Relaxed structures: TaW6Mo

In TaW6Mo, one Ta atom in 4 was replaced by Zr, Nb or Hf. All runs used one cell of 32 atoms, in which the atoms and the lattice relaxed.

TaW6Mo (P4/mmm), relaxed in r2SCAN+SOC:
{"group": "P4/mmm", "cell": {"a": 4.498, "c": 6.364}, "sites": [["Mo", "1d", 0.5, 0.5, 0.5], ["Ta", "1a", 0, 0, 0], ["W", "1b", 0, 0, 0.5], ["W", "1c", 0.5, 0.5, 0], ["W", "4i", 0, 0.5, 0.2528]]}

Zr substituting for Ta in TaW6Mo (P4/mmm), 1 in 4, relaxed in r2SCAN:
{"group": "I4/mmm", "cell": {"a": 9.007, "c": 12.753}, "sites": [["Mo", "8f", 0.25, 0.25, 0.25], ["Ta", "2b", 0, 0, 0.5], ["Ta", "4c", 0, 0.5, 0], ["W", "4d", 0, 0.5, 0.25], ["W", "4e", 0, 0, 0.2507], ["W", "8h", 0.2493, 0.2493, 0.5], ["W", "16n", 0, 0.2495, 0.3739], ["W", "16n", 0, 0.2521, 0.1275], ["Zr", "2a", 0, 0, 0]]}

Zr substituting for Ta in TaW6Mo (P4/mmm), 1 in 4, relaxed in PBEsol:
{"group": "I4/mmm", "cell": {"a": 8.958, "c": 12.682}, "sites": [["Mo", "8f", 0.25, 0.25, 0.25], ["Ta", "2b", 0, 0, 0.5], ["Ta", "4c", 0, 0.5, 0], ["W", "4d", 0, 0.5, 0.25], ["W", "4e", 0, 0, 0.2507], ["W", "8h", 0.2493, 0.2493, 0.5], ["W", "16n", 0, 0.2496, 0.374], ["W", "16n", 0, 0.2518, 0.1273], ["Zr", "2a", 0, 0, 0]]}

Zr substituting for Ta in TaW6Mo (P4/mmm), 1 in 4, relaxed in r2SCAN+SOC:
{"group": "I4/mmm", "cell": {"a": 9.008, "c": 12.756}, "sites": [["Mo", "8f", 0.25, 0.25, 0.25], ["Ta", "2b", 0, 0, 0.5], ["Ta", "4c", 0, 0.5, 0], ["W", "4d", 0, 0.5, 0.25], ["W", "4e", 0, 0, 0.2507], ["W", "8h", 0.2493, 0.2493, 0.5], ["W", "16n", 0, 0.2496, 0.3739], ["W", "16n", 0, 0.2521, 0.1276], ["Zr", "2a", 0, 0, 0]]}

Nb substituting for Ta in TaW6Mo (P4/mmm), 1 in 4, relaxed in r2SCAN:
{"group": "I4/mmm", "cell": {"a": 8.995, "c": 12.724}, "sites": [["Mo", "8f", 0.25, 0.25, 0.25], ["Nb", "2a", 0, 0, 0], ["Ta", "2b", 0, 0, 0.5], ["Ta", "4c", 0, 0.5, 0], ["W", "4d", 0, 0.5, 0.25], ["W", "4e", 0, 0, 0.2503], ["W", "8h", 0.2497, 0.2497, 0.5], ["W", "16n", 0, 0.2497, 0.1262], ["W", "16n", 0, 0.2501, 0.3736]]}

Nb substituting for Ta in TaW6Mo (P4/mmm), 1 in 4, relaxed in PBEsol:
{"group": "I4/mmm", "cell": {"a": 8.947, "c": 12.662}, "sites": [["Mo", "8f", 0.25, 0.25, 0.25], ["Nb", "2a", 0, 0, 0], ["Ta", "2b", 0, 0, 0.5], ["Ta", "4c", 0, 0.5, 0], ["W", "4d", 0, 0.5, 0.25], ["W", "4e", 0, 0, 0.2502], ["W", "8h", 0.2497, 0.2497, 0.5], ["W", "16n", 0, 0.2497, 0.1261], ["W", "16n", 0, 0.2501, 0.3737]]}

Nb substituting for Ta in TaW6Mo (P4/mmm), 1 in 4, relaxed in r2SCAN+SOC:
{"group": "I4/mmm", "cell": {"a": 8.995, "c": 12.728}, "sites": [["Mo", "8f", 0.25, 0.25, 0.25], ["Nb", "2a", 0, 0, 0], ["Ta", "2b", 0, 0, 0.5], ["Ta", "4c", 0, 0.5, 0], ["W", "4d", 0, 0.5, 0.25], ["W", "4e", 0, 0, 0.2503], ["W", "8h", 0.2496, 0.2496, 0.5], ["W", "16n", 0, 0.2497, 0.1263], ["W", "16n", 0, 0.2501, 0.3735]]}

Hf substituting for Ta in TaW6Mo (P4/mmm), 1 in 4, relaxed in r2SCAN:
{"group": "I4/mmm", "cell": {"a": 9.003, "c": 12.748}, "sites": [["Hf", "2a", 0, 0, 0], ["Mo", "8f", 0.25, 0.25, 0.25], ["Ta", "2b", 0, 0, 0.5], ["Ta", "4c", 0, 0.5, 0], ["W", "4d", 0, 0.5, 0.25], ["W", "4e", 0, 0, 0.2502], ["W", "8h", 0.2499, 0.2499, 0.5], ["W", "16n", 0, 0.2495, 0.3739], ["W", "16n", 0, 0.252, 0.1275]]}

Hf substituting for Ta in TaW6Mo (P4/mmm), 1 in 4, relaxed in PBEsol:
{"group": "I4/mmm", "cell": {"a": 8.955, "c": 12.678}, "sites": [["Hf", "2a", 0, 0, 0], ["Mo", "8f", 0.25, 0.25, 0.25], ["Ta", "2b", 0, 0, 0.5], ["Ta", "4c", 0, 0.5, 0], ["W", "4d", 0, 0.5, 0.25], ["W", "4e", 0, 0, 0.2502], ["W", "8h", 0.2499, 0.2499, 0.5], ["W", "16n", 0, 0.2496, 0.374], ["W", "16n", 0, 0.2518, 0.1273]]}

Hf substituting for Ta in TaW6Mo (P4/mmm), 1 in 4, relaxed in r2SCAN+SOC:
{"group": "I4/mmm", "cell": {"a": 9.004, "c": 12.751}, "sites": [["Hf", "2a", 0, 0, 0], ["Mo", "8f", 0.25, 0.25, 0.25], ["Ta", "2b", 0, 0, 0.5], ["Ta", "4c", 0, 0.5, 0], ["W", "4d", 0, 0.5, 0.25], ["W", "4e", 0, 0, 0.2502], ["W", "8h", 0.2499, 0.2499, 0.5], ["W", "16n", 0, 0.2496, 0.3739], ["W", "16n", 0, 0.252, 0.1275]]}
